Relaxed structures: CdHg2Zn2Se5

In CdHg2Zn2Se5, every Cd atom was replaced by Be, Mg, Sn or Pb. Each began in the structure of CdHg2Zn2Se5, and the atoms and the lattice relaxed within its symmetry.

CdHg2Zn2Se5 (R3m), relaxed in r2SCAN+rVV10 (our DFT code):
{"group": "R3m", "cell": {"a": 4.171, "c": 52.055}, "sites": [["Cd", "3a", 0, 0, 0.0034], ["Hg", "3a", 0, 0, 0.2658], ["Hg", "3a", 0, 0, 0.5282], ["Se", "3a", 0, 0, 0.0836], ["Se", "3a", 0, 0, 0.2155], ["Se", "3a", 0, 0, 0.4776], ["Se", "3a", 0, 0, 0.6894], ["Se", "3a", 0, 0, 0.9531], ["Zn", "3a", 0, 0, 0.1305], ["Zn", "3a", 0, 0, 0.7362]]}

CdHg2Zn2Se5 (R3m), relaxed in LDA (SIESTA):
{"group": "R3m", "cell": {"a": 4.168, "c": 51.711}, "sites": [["Cd", "3a", 0, 0, 0.0037], ["Hg", "3a", 0, 0, 0.2663], ["Hg", "3a", 0, 0, 0.5283], ["Se", "3a", 0, 0, 0.0832], ["Se", "3a", 0, 0, 0.2155], ["Se", "3a", 0, 0, 0.4774], ["Se", "3a", 0, 0, 0.689], ["Se", "3a", 0, 0, 0.9532], ["Zn", "3a", 0, 0, 0.1305], ["Zn", "3a", 0, 0, 0.7362]]}

BeHg2Zn2Se5 (R3m), relaxed in PBEsol (our DFT code):
{"group": "R3m", "cell": {"a": 4.031, "c": 50.452}, "sites": [["Be", "3a", 0, 0, 0.0038], ["Hg", "3a", 0, 0, 0.2707], ["Hg", "3a", 0, 0, 0.5291], ["Se", "3a", 0, 0, 0.0804], ["Se", "3a", 0, 0, 0.2195], ["Se", "3a", 0, 0, 0.4776], ["Se", "3a", 0, 0, 0.6825], ["Se", "3a", 0, 0, 0.9605], ["Zn", "3a", 0, 0, 0.1285], ["Zn", "3a", 0, 0, 0.7308]]}

BeHg2Zn2Se5 (R3m), relaxed in r2SCAN+rVV10 (our DFT code):
{"group": "R3m", "cell": {"a": 4.029, "c": 50.736}, "sites": [["Be", "3a", 0, 0, 0.9962], ["Hg", "3a", 0, 0, 0.4712], ["Hg", "3a", 0, 0, 0.7296], ["Se", "3a", 0, 0, 0.0394], ["Se", "3a", 0, 0, 0.3172], ["Se", "3a", 0, 0, 0.5225], ["Se", "3a", 0, 0, 0.7805], ["Se", "3a", 0, 0, 0.9194], ["Zn", "3a", 0, 0, 0.2691], ["Zn", "3a", 0, 0, 0.8716]]}

MgHg2Zn2Se5 (R3m), relaxed in PBEsol (our DFT code):
{"group": "R3m", "cell": {"a": 4.157, "c": 51.396}, "sites": [["Hg", "3a", 0, 0, 0.4712], ["Hg", "3a", 0, 0, 0.733], ["Mg", "3a", 0, 0, 0.9958], ["Se", "3a", 0, 0, 0.0459], ["Se", "3a", 0, 0, 0.3124], ["Se", "3a", 0, 0, 0.5225], ["Se", "3a", 0, 0, 0.7839], ["Se", "3a", 0, 0, 0.9173], ["Zn", "3a", 0, 0, 0.2649], ["Zn", "3a", 0, 0, 0.8697]]}

MgHg2Zn2Se5 (R3m), relaxed in r2SCAN+rVV10 (our DFT code):
{"group": "R3m", "cell": {"a": 4.153, "c": 51.59}, "sites": [["Hg", "3a", 0, 0, 0.267], ["Hg", "3a", 0, 0, 0.5285], ["Mg", "3a", 0, 0, 0.0043], ["Se", "3a", 0, 0, 0.0827], ["Se", "3a", 0, 0, 0.2163], ["Se", "3a", 0, 0, 0.4774], ["Se", "3a", 0, 0, 0.6876], ["Se", "3a", 0, 0, 0.9547], ["Zn", "3a", 0, 0, 0.1301], ["Zn", "3a", 0, 0, 0.7349]]}

SnHg2Zn2Se5 (R3m), unstable to distortion according to a learned potential, relaxed in PBEsol (our DFT code):
{"group": "R3m", "cell": {"a": 4.148, "c": 54.914}, "sites": [["Hg", "3a", 0, 0, 0.4732], ["Hg", "3a", 0, 0, 0.7396], ["Se", "3a", 0, 0, 0.0534], ["Se", "3a", 0, 0, 0.3038], ["Se", "3a", 0, 0, 0.522], ["Se", "3a", 0, 0, 0.7878], ["Se", "3a", 0, 0, 0.913], ["Sn", "3a", 0, 0, 0.9975], ["Zn", "3a", 0, 0, 0.2586], ["Zn", "3a", 0, 0, 0.8677]]}

SnHg2Zn2Se5 (R3m), unstable to distortion according to a learned potential, relaxed in r2SCAN+rVV10 (our DFT code):
{"group": "R3m", "cell": {"a": 4.143, "c": 55.264}, "sites": [["Hg", "3a", 0, 0, 0.4736], ["Hg", "3a", 0, 0, 0.7398], ["Se", "3a", 0, 0, 0.0533], ["Se", "3a", 0, 0, 0.3035], ["Se", "3a", 0, 0, 0.5222], ["Se", "3a", 0, 0, 0.7879], ["Se", "3a", 0, 0, 0.9129], ["Sn", "3a", 0, 0, 0.9974], ["Zn", "3a", 0, 0, 0.2584], ["Zn", "3a", 0, 0, 0.8678]]}

PbHg2Zn2Se5 (R3m), unstable to distortion according to a learned potential, relaxed in PBEsol (our DFT code):
{"group": "R3m", "cell": {"a": 4.169, "c": 54.939}, "sites": [["Hg", "3a", 0, 0, 0.2601], ["Hg", "3a", 0, 0, 0.5268], ["Pb", "3a", 0, 0, 0.0023], ["Se", "3a", 0, 0, 0.0873], ["Se", "3a", 0, 0, 0.2119], ["Se", "3a", 0, 0, 0.478], ["Se", "3a", 0, 0, 0.6968], ["Se", "3a", 0, 0, 0.9458], ["Zn", "3a", 0, 0, 0.1324], ["Zn", "3a", 0, 0, 0.7418]]}

PbHg2Zn2Se5 (R3m), unstable to distortion according to a learned potential, relaxed in r2SCAN+rVV10 (our DFT code):
{"group": "R3m", "cell": {"a": 4.165, "c": 55.243}, "sites": [["Hg", "3a", 0, 0, 0.4735], ["Hg", "3a", 0, 0, 0.7401], ["Pb", "3a", 0, 0, 0.9976], ["Se", "3a", 0, 0, 0.0539], ["Se", "3a", 0, 0, 0.3029], ["Se", "3a", 0, 0, 0.5221], ["Se", "3a", 0, 0, 0.7881], ["Se", "3a", 0, 0, 0.9126], ["Zn", "3a", 0, 0, 0.2581], ["Zn", "3a", 0, 0, 0.8677]]}

PbHg2Zn2Se5 (R3m), unstable to distortion according to a learned potential, relaxed in LDA (SIESTA):
{"group": "R3m", "cell": {"a": 4.165, "c": 54.893}, "sites": [["Hg", "3a", 0, 0, 0.2603], ["Hg", "3a", 0, 0, 0.5264], ["Pb", "3a", 0, 0, 0.0021], ["Se", "3a", 0, 0, 0.0873], ["Se", "3a", 0, 0, 0.212], ["Se", "3a", 0, 0, 0.4779], ["Se", "3a", 0, 0, 0.6967], ["Se", "3a", 0, 0, 0.9464], ["Zn", "3a", 0, 0, 0.1324], ["Zn", "3a", 0, 0, 0.7419]]}

MgHg2Zn2Se5 (R3m), held on the lattice of CdHg2Zn2Se5, relaxed in r2SCAN (our DFT code):
{"group": "R3m", "cell": {"a": 4.198, "c": 52.247}, "sites": [["Hg", "3a", 0, 0, 0.4713], ["Hg", "3a", 0, 0, 0.7329], ["Mg", "3a", 0, 0, 0.9958], ["Se", "3a", 0, 0, 0.0454], ["Se", "3a", 0, 0, 0.3125], ["Se", "3a", 0, 0, 0.5225], ["Se", "3a", 0, 0, 0.7837], ["Se", "3a", 0, 0, 0.9173], ["Zn", "3a", 0, 0, 0.2653], ["Zn", "3a", 0, 0, 0.87]]}

MgHg2Zn2Se5 (R3m), held on the lattice of CdHg2Zn2Se5, relaxed in PBEsol (our DFT code):
{"group": "R3m", "cell": {"a": 4.172, "c": 51.801}, "sites": [["Hg", "3a", 0, 0, 0.4712], ["Hg", "3a", 0, 0, 0.7331], ["Mg", "3a", 0, 0, 0.9959], ["Se", "3a", 0, 0, 0.0459], ["Se", "3a", 0, 0, 0.3123], ["Se", "3a", 0, 0, 0.5223], ["Se", "3a", 0, 0, 0.7839], ["Se", "3a", 0, 0, 0.9172], ["Zn", "3a", 0, 0, 0.265], ["Zn", "3a", 0, 0, 0.8698]]}

MgHg2Zn2Se5 (R3m), held on the lattice of CdHg2Zn2Se5, relaxed in r2SCAN+rVV10 (our DFT code):
{"group": "R3m", "cell": {"a": 4.171, "c": 52.054}, "sites": [["Hg", "3a", 0, 0, 0.2669], ["Hg", "3a", 0, 0, 0.5285], ["Mg", "3a", 0, 0, 0.0042], ["Se", "3a", 0, 0, 0.0828], ["Se", "3a", 0, 0, 0.2163], ["Se", "3a", 0, 0, 0.4775], ["Se", "3a", 0, 0, 0.6876], ["Se", "3a", 0, 0, 0.9546], ["Zn", "3a", 0, 0, 0.1301], ["Zn", "3a", 0, 0, 0.7348]]}
